Crystal record: Ta6W5Al (Immm)

Ta6W5Al was derived from Ta6W5Mo (Immm) by replacing Mo by Al.

r2SCAN: meta-GGA DFT, gave the structure
HSE06: hybrid DFT, relaxed for itself
PBEsol: plane-wave DFT, relaxed for itself

Computing times, on virtual CPUs of a shared AMD EPYC server
Method | k-points | One run
r2SCAN | 7×7×7 | 2.5 min on 1 CPU
PBEsol | 7×7×7 | 64 s on 1 CPU
r2SCAN+rVV10 | 7×7×7 | 86 s on 1 CPU
HSE06 | 7×7×7 | 64 s on 12 CPUs
HISS | 7×7×7 | 68 s on 12 CPUs
One run is the wall time to compute the 12-atom cell from scratch, at fixed geometry with those k-points, plus any analysis of its bands, orbitals and charges, which differs between methods.

HSE06 tends to make a metal's bands too wide and its moments too large, so a GGA is often nearer to measurement. The density of states is a broadened average over interpolated bands, and can be 20% or more from the value at the Fermi level itself.

The crystal is orthorhombic (Immm). Its primitive cell in POSCAR format:
Ta6W5Al
1.0
-4.5486 0 0
0 6.4574 0
2.2743 -3.2287 -6.8673
Al Ta W
1 6 5
Direct
0.5 0.5 0
0 0.243 0
0 0.757 0
0.668 0.921 0.3359
0.332 0.079 0.6641
0.668 0.415 0.3359
0.332 0.585 0.6641
0.5 0 0
0.8319 0.8319 0.6638
0.1681 0.1681 0.3362
0.1606 0.6606 0.3213
0.8394 0.3394 0.6787

At 0 K, PBEsol finds no imaginary vibration at the zone centre.

Formation energy (eV/atom): r2SCAN gives −0.122, HSE06 gives −0.134, PBEsol gives −0.104
Volume per atom (Å³): r2SCAN gives 16.81, HSE06 gives 16.78, PBEsol gives 16.53
Bulk modulus (GPa): r2SCAN gives 240, PBEsol gives 245
Density of states within 0.4 eV of E_F (states/eV per atom): r2SCAN gives 0.66, HSE06 gives 0.58, PBEsol gives 0.66
Shear modulus (GPa): r2SCAN gives 94, PBEsol gives 97
Debye temperature from elasticity (K): r2SCAN gives 309, PBEsol gives 313

It has no band gap in r2SCAN, and the states at the Fermi level are mainly Ta d and W d. It has none in HSE06 or HISS either.